Relaxed structures: RhPtO4

In RhPtO4, one Pt atom in 4 was replaced by Fe or Bi. All runs used one cell of 24 atoms, in which the atoms and the lattice relaxed.

Fe substituting for Pt in RhPtO4 (Cmmm), 1 in 4, spin-polarized, relaxed in PBE (VASP):
{"group": "Immm", "cell": {"a": 6.398, "b": 6.418, "c": 12.461}, "sites": [["Fe", "2a", 0, 0, 0], ["O", "4e", 0.2001, 0.5, 0.5], ["O", "4f", 0.1914, 0.5, 0], ["O", "8l", 0, 0.1891, 0.1185], ["O", "8l", 0, 0.1934, 0.3742], ["O", "8m", 0.1911, 0.5, 0.2513], ["Pt", "2c", 0, 0, 0.5], ["Pt", "4i", 0, 0, 0.2457], ["Rh", "4j", 0, 0.5, 0.1247], ["Rh", "4j", 0, 0.5, 0.3768]]}

Bi substituting for Pt in RhPtO4 (Cmmm), 1 in 4, relaxed in PBE (VASP):
{"group": "Immm", "cell": {"a": 6.544, "b": 6.544, "c": 12.802}, "sites": [["Bi", "2a", 0, 0, 0], ["O", "4g", 0, 0.3233, 0], ["O", "4h", 0, 0.3113, 0.5], ["O", "8l", 0, 0.3089, 0.2507], ["O", "8m", 0.1943, 0, 0.377], ["O", "8m", 0.1988, 0, 0.135], ["Pt", "2c", 0, 0, 0.5], ["Pt", "4i", 0, 0, 0.2546], ["Rh", "4j", 0, 0.5, 0.1258], ["Rh", "4j", 0, 0.5, 0.3717]]}
